Crystal record: BaMgTe2 (Pnma)

BaMgTe2 was derived from BaMgS2 (Pnma) by replacing S by Te.

How was it computed?
The geometry is from r2SCAN (our DFT code, 500 eV cutoff) under symmetry constraints. Single-point runs followed with the hybrid HSE06 (VASP).

Computing times, on virtual CPUs of a shared AMD EPYC server
Method | k-points | One run
r2SCAN (our DFT code) | 3×5×2 | 58 s on 2 CPUs
SCAN (VASP) | 3×5×2 | not given
TASK (VASP) | 3×5×2 | not given
HISS (our DFT code) | 2×3×1 | 47 s on 2 CPUs
HSE06 (VASP) | 2×3×1 | not given
One run is the wall time to compute the 16-atom cell from scratch, at fixed geometry with those k-points, plus any analysis of its bands, orbitals and charges, which differs between methods.

Spin-orbit coupling is left out of the properties listed below, though the crystal holds Te. For the thermal conductivity, force constants were fitted to randomly displaced supercells, with k-meshes of their own, for the phonons' Boltzmann equation with three-phonon, four-phonon and isotope scattering. The crystal is perfect, ordered and at its 0 K volume, and conduction and scattering by electrons are left out. With r2SCAN or PBEsol, half of about 90 measured crystals came within a fifth and nine in ten within a factor of 2, not counting the softest and most anharmonic, for which no value is given. Heat that tunnels between modes is added, by Wigner's formula. A random alloy can conduct several times less than an ordered one, and tens of times less if its masses differ widely. A learned potential lacks long-range dipole forces, and is typically 10 to 25% from DFT.

Where are the atoms?
The crystal is orthorhombic (Pnma). Its primitive cell in POSCAR format:
BaMgTe2
1.0
8.2556 0 0
0 4.6146 0
0 0 15.5601
Mg Te Ba
4 8 4
Direct
0.7876 0.25 0.37
0.2124 0.75 0.63
0.7124 0.75 0.87
0.2876 0.25 0.13
0.5611 0.25 0.2338
0.4389 0.75 0.7662
0.9389 0.75 0.7338
0.0611 0.25 0.2662
0.7665 0.25 0.9656
0.2335 0.75 0.0344
0.7335 0.75 0.4656
0.2665 0.25 0.5344
0.6648 0.25 0.6357
0.3352 0.75 0.3643
0.8352 0.75 0.1357
0.1648 0.25 0.8643

What does the calculation predict?
Band gap (eV): r2SCAN gives 2.07, HSE06 gives 2.42
Formation energy (eV/atom): r2SCAN gives −1.559
Volume per atom (Å³): r2SCAN gives 37.05
Mean lattice thermal conductivity at 300 K (W/(m K)): r2SCAN gives 1.33

In r2SCAN the gap is direct; the valence edge is mainly Te p; the conduction edge is mainly Ba d. The machine-learned potential PET-OMAD-S disagrees on the mean lattice thermal conductivity at 300 K, giving 0.80 W/(m K).

What is known of its stability?
At 0 K, r2SCAN finds no imaginary vibration at the zone centre.